Orthorhombic SrMnCO2 from first principles

This crystal was built from SrFeCO2 (P4/mmm; itself made from SrFeO3 by substitution) by replacing Fe by Mn.

Method
We optimised the atoms and lattice with plane-wave PBEsol in VASP, keeping the symmetry. We then ran r2SCAN (VASP) on the result. For comparison we relaxed it with the machine-learned potential PET-OMat-S.

Computing times, on virtual CPUs of a shared server
Method | k-points | One run
PBEsol (VASP) | 8×8×4 | 2.4 min on 8 CPUs
r2SCAN (VASP) | 8×8×4 | 7.7 min on 6 CPUs
HSEsol (VASP) | 5×4×2 | 36 min on 16 CPUs
PET-OMat-S | n/a | under 1 s on 1 CPU
One run is the wall time to compute the 10-atom cell from scratch, at fixed geometry with those k-points, plus any analysis of its bands, orbitals and charges, which differs between methods.

The relaxed crystal lies within 0.1 Å of the higher symmetry P4/mmm. In a test of crystals so near a higher symmetry, about one in twenty had stopped over 1 meV per atom short of its minimum. The density of states is a broadened average over interpolated bands, and can be 20% or more from the value at the Fermi level itself. The formation energy's elemental references include diamond-cubic C and antiferromagnetic fcc Mn. Bulk SrMnCO2 was computed with one antiparallel order, which can lower its symmetry. At its relaxed geometry under PBEsol, the parallel order ends about 45 meV per magnetic atom higher, and no other order was tried. The k-mesh alone can make changes of about 3% in the density of states, so its trend here is hardly resolved.

Structure
{"space_group": "Pmmm (No. 47)", "abc_angstrom": [3.691, 3.876, 3.953], "angles": [90, 90, 90], "sites": [["C", "1g", 0, 0.5, 0.5], ["O", "1f", 0.5, 0.5, 0], ["O", "1d", 0.5, 0, 0.5], ["Mn", "1h", 0.5, 0.5, 0.5], ["Sr", "1a", 0, 0, 0]]}

Properties
Formation energy (eV/atom): PBEsol gives −1.053
Volume per atom (Å³): PBEsol gives 11.31, PET-OMat-S gives 12.57
Bulk modulus (GPa): PET-OMat-S gives 115
Density of states within 0.4 eV of E_F (states/eV per atom): PBEsol gives 0.40, r2SCAN gives 0.15

It has no band gap in PBEsol.

Stability
At 0 K, PET-OMat-S finds it unstable, with imaginary vibration in a supercell of 40 atoms (down to 71i cm⁻¹).